Relaxed structures: CdH12TeO9

Hydrostatic pressure was applied to CdH12TeO9. The atoms and the lattice relaxed at each pressure.

CdH12TeO9 (R3), relaxed in HSE06 (VASP):
{"group": "R3", "cell": {"a": 9.269, "c": 9.095}, "sites": [["Cd", "3a", 0, 0, 0.0015], ["H", "9b", 0.0275, 0.5647, 0.8485], ["H", "9b", 0.0666, 0.3537, 0.5363], ["H", "9b", 0.1333, 0.7673, 0.8352], ["H", "9b", 0.1594, 0.4804, 0.4061], ["O", "9b", 0.0031, 0.804, 0.152], ["O", "9b", 0.0148, 0.2071, 0.8453], ["O", "9b", 0.1876, 0.4712, 0.2316], ["Te", "3a", 0, 0, 0.4657]]}

CdH12TeO9 (R3), at 1.5 GPa, relaxed in HSE06 (VASP):
{"group": "R3", "cell": {"a": 9.178, "c": 8.816}, "sites": [["Cd", "3a", 0, 0, 0.0057], ["H", "9b", 0.0252, 0.5686, 0.8506], ["H", "9b", 0.0654, 0.3504, 0.535], ["H", "9b", 0.1341, 0.7747, 0.8379], ["H", "9b", 0.1623, 0.4799, 0.4023], ["O", "9b", 0.0116, 0.2053, 0.8448], ["O", "9b", 0.136, 0.6694, 0.8274], ["O", "9b", 0.1893, 0.4698, 0.2261], ["Te", "3a", 0, 0, 0.4547]]}

CdH12TeO9 (R3), at 1.5 GPa, relaxed in PBEsol (Quantum ESPRESSO):
{"group": "R3", "cell": {"a": 9.069, "c": 8.554}, "sites": [["Cd", "3a", 0, 0, 0.0061], ["H", "9b", 0.0235, 0.5649, 0.8545], ["H", "9b", 0.0614, 0.3496, 0.5316], ["H", "9b", 0.1386, 0.7798, 0.8431], ["H", "9b", 0.1599, 0.4846, 0.3945], ["O", "9b", 0.0204, 0.2099, 0.8429], ["O", "9b", 0.1403, 0.6699, 0.8412], ["O", "9b", 0.1827, 0.466, 0.2212], ["Te", "3a", 0, 0, 0.4392]]}

CdH12TeO9 (R3), at 1.5 GPa, relaxed in r2SCAN (VASP):
{"group": "R3", "cell": {"a": 9.125, "c": 8.695}, "sites": [["Cd", "3a", 0, 0, 0.0082], ["H", "9b", 0.0237, 0.5715, 0.8511], ["H", "9b", 0.0644, 0.3476, 0.5348], ["H", "9b", 0.1349, 0.7806, 0.839], ["H", "9b", 0.1645, 0.4795, 0.401], ["O", "9b", 0.0093, 0.2041, 0.8456], ["O", "9b", 0.136, 0.6735, 0.8295], ["O", "9b", 0.1899, 0.4681, 0.2242], ["Te", "3a", 0, 0, 0.4483]]}

CdH12TeO9 (R3), at 3 GPa, relaxed in HSE06 (VASP):
{"group": "R3", "cell": {"a": 9.099, "c": 8.644}, "sites": [["Cd", "3a", 0, 0, 0.0085], ["H", "9b", 0.023, 0.57, 0.8518], ["H", "9b", 0.0643, 0.3481, 0.5343], ["H", "9b", 0.1341, 0.7792, 0.8399], ["H", "9b", 0.1637, 0.4798, 0.4001], ["O", "9b", 0.0101, 0.2046, 0.845], ["O", "9b", 0.1356, 0.6723, 0.8314], ["O", "9b", 0.1896, 0.4689, 0.223], ["Te", "3a", 0, 0, 0.4478]]}

CdH12TeO9 (R3), at 3 GPa, relaxed in PBEsol (Quantum ESPRESSO):
{"group": "R3", "cell": {"a": 8.998, "c": 8.434}, "sites": [["Cd", "3a", 0, 0, 0.0079], ["H", "9b", 0.0215, 0.5654, 0.8555], ["H", "9b", 0.0605, 0.3475, 0.5313], ["H", "9b", 0.1385, 0.7835, 0.8443], ["H", "9b", 0.1613, 0.4845, 0.3929], ["O", "9b", 0.019, 0.2091, 0.8431], ["O", "9b", 0.1394, 0.6719, 0.8436], ["O", "9b", 0.183, 0.4652, 0.2195], ["Te", "3a", 0, 0, 0.4339]]}

CdH12TeO9 (R3), at 3 GPa, relaxed in r2SCAN (VASP):
{"group": "R3", "cell": {"a": 9.048, "c": 8.545}, "sites": [["Cd", "3a", 0, 0, 0.0114], ["H", "9b", 0.022, 0.5748, 0.8519], ["H", "9b", 0.0637, 0.3444, 0.5345], ["H", "9b", 0.1356, 0.7868, 0.8402], ["H", "9b", 0.1675, 0.4782, 0.3992], ["O", "9b", 0.005, 0.2017, 0.8458], ["O", "9b", 0.1362, 0.6782, 0.833], ["O", "9b", 0.1916, 0.4666, 0.2216], ["Te", "3a", 0, 0, 0.4423]]}

CdH12TeO9 (R3), at 4.5 GPa, relaxed in HSE06 (VASP):
{"group": "R3", "cell": {"a": 9.027, "c": 8.506}, "sites": [["Cd", "3a", 0, 0, 0.0112], ["H", "9b", 0.0215, 0.5729, 0.8525], ["H", "9b", 0.0636, 0.3453, 0.534], ["H", "9b", 0.1348, 0.7847, 0.8408], ["H", "9b", 0.1663, 0.4786, 0.3984], ["O", "9b", 0.0065, 0.2026, 0.8451], ["O", "9b", 0.1359, 0.6764, 0.8347], ["O", "9b", 0.1911, 0.4675, 0.2207], ["Te", "3a", 0, 0, 0.4424]]}

CdH12TeO9 (R3), at 4.5 GPa, relaxed in PBEsol (Quantum ESPRESSO):
{"group": "R3", "cell": {"a": 8.936, "c": 8.339}, "sites": [["Cd", "3a", 0, 0, 0.0097], ["H", "9b", 0.0197, 0.5664, 0.856], ["H", "9b", 0.0598, 0.3453, 0.5312], ["H", "9b", 0.1386, 0.7875, 0.8451], ["H", "9b", 0.1631, 0.484, 0.3918], ["O", "9b", 0.0168, 0.2078, 0.8435], ["O", "9b", 0.1386, 0.6743, 0.8451], ["O", "9b", 0.1837, 0.4643, 0.2183], ["Te", "3a", 0, 0, 0.4298]]}

CdH12TeO9 (R3), at 4.5 GPa, relaxed in r2SCAN (VASP):
{"group": "R3", "cell": {"a": 8.974, "c": 8.434}, "sites": [["Cd", "3a", 0, 0, 0.0144], ["H", "9b", 0.0208, 0.5785, 0.8523], ["H", "9b", 0.0633, 0.3411, 0.5344], ["H", "9b", 0.1364, 0.7933, 0.8407], ["H", "9b", 0.1709, 0.4764, 0.398], ["O", "9b", 0.1347, 0.4679, 0.5128], ["O", "9b", 0.1364, 0.6832, 0.8353], ["O", "9b", 0.1935, 0.465, 0.2198], ["Te", "3a", 0, 0, 0.4378]]}
